Relaxed structures: SrCd2Sb2

In SrCd2Sb2, every Sb atom was replaced by P or As. Each began in the structure of SrCd2Sb2, and the atoms and the lattice relaxed within its symmetry.

SrCd2Sb2 (P-3m1), relaxed in PBE (our DFT code):
{"group": "P-3m1", "cell": {"a": 4.793, "c": 7.893}, "sites": [["Cd", "2d", "1/3", "2/3", 0.3677], ["Sb", "2d", "1/3", "2/3", 0.7499], ["Sr", "1a", 0, 0, 0]]}

SrCd2Sb2 (P-3m1), relaxed in AM05 (VASP):
{"group": "P-3m1", "cell": {"a": 4.721, "c": 7.77}, "sites": [["Cd", "2d", "1/3", "2/3", 0.3678], ["Sb", "2d", "1/3", "2/3", 0.7495], ["Sr", "1a", 0, 0, 0]]}

SrCd2Sb2 (P-3m1), relaxed in LDA (SIESTA):
{"group": "P-3m1", "cell": {"a": 4.636, "c": 7.571}, "sites": [["Cd", "2d", "1/3", "2/3", 0.3689], ["Sb", "2d", "1/3", "2/3", 0.7526], ["Sr", "1a", 0, 0, 0]]}

SrCd2P2 (P-3m1), relaxed in PBE (our DFT code):
{"group": "P-3m1", "cell": {"a": 4.38, "c": 7.319}, "sites": [["Cd", "2d", "1/3", "2/3", 0.3645], ["P", "2d", "1/3", "2/3", 0.747], ["Sr", "1a", 0, 0, 0]]}

SrCd2P2 (P-3m1), relaxed in AM05 (VASP):
{"group": "P-3m1", "cell": {"a": 4.323, "c": 7.212}, "sites": [["Cd", "2d", "1/3", "2/3", 0.3652], ["P", "2d", "1/3", "2/3", 0.7466], ["Sr", "1a", 0, 0, 0]]}

SrCd2P2 (P-3m1), relaxed in LDA (SIESTA):
{"group": "P-3m1", "cell": {"a": 4.258, "c": 7.073}, "sites": [["Cd", "2d", "1/3", "2/3", 0.365], ["P", "2d", "1/3", "2/3", 0.7483], ["Sr", "1a", 0, 0, 0]]}

SrCd2As2 (P-3m1), relaxed in PBE (our DFT code):
{"group": "P-3m1", "cell": {"a": 4.516, "c": 7.484}, "sites": [["As", "2d", "1/3", "2/3", 0.7504], ["Cd", "2d", "1/3", "2/3", 0.3675], ["Sr", "1a", 0, 0, 0]]}

SrCd2As2 (P-3m1), relaxed in AM05 (VASP):
{"group": "P-3m1", "cell": {"a": 4.452, "c": 7.371}, "sites": [["As", "2d", "1/3", "2/3", 0.7501], ["Cd", "2d", "1/3", "2/3", 0.3681], ["Sr", "1a", 0, 0, 0]]}

SrCd2As2 (P-3m1), relaxed in LDA (SIESTA):
{"group": "P-3m1", "cell": {"a": 4.379, "c": 7.198}, "sites": [["As", "2d", "1/3", "2/3", 0.7528], ["Cd", "2d", "1/3", "2/3", 0.3679], ["Sr", "1a", 0, 0, 0]]}

SrCd2As2 (P-3m1), held on the lattice of SrCd2Sb2, relaxed in PBE (our DFT code):
{"group": "P-3m1", "cell": {"a": 4.793, "c": 7.893}, "sites": [["As", "2d", "1/3", "2/3", 0.7394], ["Cd", "2d", "1/3", "2/3", 0.3682], ["Sr", "1a", 0, 0, 0]]}

SrCd2As2 (P-3m1), held on the lattice of SrCd2Sb2, relaxed in AM05 (VASP):
{"group": "P-3m1", "cell": {"a": 4.723, "c": 7.767}, "sites": [["As", "2d", "1/3", "2/3", 0.7386], ["Cd", "2d", "1/3", "2/3", 0.3687], ["Sr", "1a", 0, 0, 0]]}

SrCd2As2 (P-3m1), held on the lattice of SrCd2Sb2, relaxed in LDA (SIESTA):
{"group": "P-3m1", "cell": {"a": 4.635, "c": 7.576}, "sites": [["As", "2d", "1/3", "2/3", 0.7418], ["Cd", "2d", "1/3", "2/3", 0.3696], ["Sr", "1a", 0, 0, 0]]}
